Relaxed structures: SnCdS2

Hydrostatic pressure was applied to SnCdS2. The atoms and the lattice relaxed at each pressure.

SnCdS2 (P4mm), at 1.5 GPa, relaxed in rev-vdW-DF2 (VASP):
{"group": "P4mm", "cell": {"a": 4.982, "c": 3.683}, "sites": [["Cd", "1b", 0.5, 0.5, 0.768], ["S", "2c", 0, 0.5, 0.962], ["Sn", "1a", 0, 0, 0.308]]}
